Sr2BiTaO6 (P21/c)

Sr2BiTaO6 was derived from Ca2BiTaO6 (P21/c; itself made from SrRuO3 by substitution) by replacing Ca by Sr.

How was it computed?
VASP relaxed the cell in r2SCAN, with PBE PAW potentials (O, Sr_sv, Ta_pv, Bi_d), a 520 eV cutoff, Gaussian smearing of 0.02 eV. A copy was also relaxed with the machine-learned potential MACE-MPA-0+D3(BJ).

Computing times, on virtual CPUs of a shared server
Method | k-points | One run
r2SCAN (VASP) | 3×4×4 | not given
r2SCAN (GPAW) | 3×4×4 | 12 min on 8 CPUs
LAK (VASP) | 3×4×4 | not given
MACE-MPA-0+D3(BJ) | n/a | under 1 s on 1 CPU
One run is the wall time to compute the 20-atom cell from scratch, at fixed geometry with those k-points, plus any analysis of its bands, orbitals and charges, which differs between methods.

A machine-learned potential finds that this structure, once disturbed, distorts and gains at least 55 meV per atom.

Where are the atoms?
The crystal is monoclinic, P21/c (No. 14), with a = 8.808 Å, b = 5.711 Å, c = 5.933 Å, β = 90.5°. Its sites are O 4e (0.038, 0.270, 0.270), 4e (0.415, 0.301, 0.296), 4e (0.787, 0.415, 0.017); Sr 4e (0.240, 0.023, 0.047); Ta 2c (0, 0, 1/2); Bi 2d (1/2, 0, 1/2). Sr has 6 O at 2.38 to 2.69 Å; Ta has 6 O at 1.94 to 2.10 Å; Bi has 6 O at 2.22 to 2.58 Å.

What is known of its stability?
At 0 K, MACE-MPA-0+D3(BJ) finds it unstable, with imaginary vibration at the zone centre (down to 149i cm⁻¹).

What does the calculation predict?
Formation energy (eV/atom): r2SCAN gives −2.671, MACE-MPA-0+D3(BJ) gives −2.695
Volume per atom (Å³): r2SCAN gives 14.92, MACE-MPA-0+D3(BJ) gives 14.81
Bulk modulus (GPa): MACE-MPA-0+D3(BJ) gives 118

It has no band gap in r2SCAN.